Relaxed structures: TiNbSi2

In TiNbSi2, every Nb atom was replaced by Zr or Mo. Each began in the structure of TiNbSi2, and the atoms and the lattice relaxed within its symmetry.

TiNbSi2 (C2/m), relaxed in PBEsol (our DFT code):
{"group": "C2/m", "cell": {"a": 5.673, "b": 7.526, "c": 2.865, "beta": 103.15}, "sites": [["Nb", "2c", 0, 0, 0.5], ["Si", "4e", 0.25, 0.25, 0], ["Ti", "2d", 0, 0.5, 0.5]]}

TiNbSi2 (C2/m), relaxed in optB86b-vdW (VASP):
{"group": "C2/m", "cell": {"a": 5.743, "b": 7.55, "c": 2.906, "beta": 103.77}, "sites": [["Nb", "2c", 0, 0, 0.5], ["Si", "4e", 0.25, 0.25, 0], ["Ti", "2d", 0, 0.5, 0.5]]}

TiNbSi2 (C2/m), relaxed in MS-B86bl (VASP):
{"group": "C2/m", "cell": {"a": 5.732, "b": 7.569, "c": 2.889, "beta": 103.52}, "sites": [["Nb", "2c", 0, 0, 0.5], ["Si", "4e", 0.25, 0.25, 0], ["Ti", "2d", 0, 0.5, 0.5]]}

TiZrSi2 (C2/m), unstable to distortion according to a learned potential, relaxed in PBEsol (our DFT code):
{"group": "C2/m", "cell": {"a": 5.759, "b": 7.686, "c": 2.915, "beta": 99.37}, "sites": [["Si", "4e", 0.25, 0.25, 0], ["Ti", "2d", 0, 0.5, 0.5], ["Zr", "2c", 0, 0, 0.5]]}

TiZrSi2 (C2/m), unstable to distortion according to a learned potential, relaxed in optB86b-vdW (VASP):
{"group": "C2/m", "cell": {"a": 5.831, "b": 7.695, "c": 2.957, "beta": 100.11}, "sites": [["Si", "4e", 0.25, 0.25, 0], ["Ti", "2d", 0, 0.5, 0.5], ["Zr", "2c", 0, 0, 0.5]]}

TiZrSi2 (C2/m), unstable to distortion according to a learned potential, relaxed in MS-B86bl (VASP):
{"group": "C2/m", "cell": {"a": 5.854, "b": 7.719, "c": 2.958, "beta": 100.07}, "sites": [["Si", "4e", 0.25, 0.25, 0], ["Ti", "2d", 0, 0.5, 0.5], ["Zr", "2c", 0, 0, 0.5]]}

TiMoSi2 (C2/m), unstable to distortion according to a learned potential, relaxed in PBEsol (our DFT code):
{"group": "C2/m", "cell": {"a": 5.54, "b": 7.414, "c": 2.847, "beta": 104.52}, "sites": [["Mo", "2c", 0, 0, 0.5], ["Si", "4e", 0.25, 0.25, 0], ["Ti", "2d", 0, 0.5, 0.5]]}

TiMoSi2 (C2/m), unstable to distortion according to a learned potential, relaxed in optB86b-vdW (VASP):
{"group": "C2/m", "cell": {"a": 5.594, "b": 7.415, "c": 2.881, "beta": 104.65}, "sites": [["Mo", "2c", 0, 0, 0.5], ["Si", "4e", 0.25, 0.25, 0], ["Ti", "2d", 0, 0.5, 0.5]]}

TiMoSi2 (C2/m), unstable to distortion according to a learned potential, relaxed in MS-B86bl (VASP):
{"group": "C2/m", "cell": {"a": 5.596, "b": 7.418, "c": 2.872, "beta": 104.41}, "sites": [["Mo", "2c", 0, 0, 0.5], ["Si", "4e", 0.25, 0.25, 0], ["Ti", "2d", 0, 0.5, 0.5]]}

TiMoSi2 (C2/m), held on the lattice of TiNbSi2, relaxed in r2SCAN (our DFT code):
{"group": "C2/m", "cell": {"a": 5.723, "b": 7.536, "c": 2.893, "beta": 103.34}, "sites": [["Mo", "2c", 0, 0, 0.5], ["Si", "4e", 0.25, 0.25, 0], ["Ti", "2d", 0, 0.5, 0.5]]}

TiMoSi2 (C2/m), held on the lattice of TiNbSi2, relaxed in PBEsol (our DFT code):
{"group": "C2/m", "cell": {"a": 5.673, "b": 7.526, "c": 2.865, "beta": 103.15}, "sites": [["Mo", "2c", 0, 0, 0.5], ["Si", "4e", 0.25, 0.25, 0], ["Ti", "2d", 0, 0.5, 0.5]]}

TiMoSi2 (C2/m), held on the lattice of TiNbSi2, relaxed in optB86b-vdW (VASP):
{"group": "C2/m", "cell": {"a": 5.742, "b": 7.55, "c": 2.906, "beta": 103.76}, "sites": [["Mo", "2c", 0, 0, 0.5], ["Si", "4e", 0.25, 0.25, 0], ["Ti", "2d", 0, 0.5, 0.5]]}

TiMoSi2 (C2/m), held on the lattice of TiNbSi2, relaxed in MS-B86bl (VASP):
{"group": "C2/m", "cell": {"a": 5.733, "b": 7.568, "c": 2.889, "beta": 103.52}, "sites": [["Mo", "2c", 0, 0, 0.5], ["Si", "4e", 0.25, 0.25, 0], ["Ti", "2d", 0, 0.5, 0.5]]}
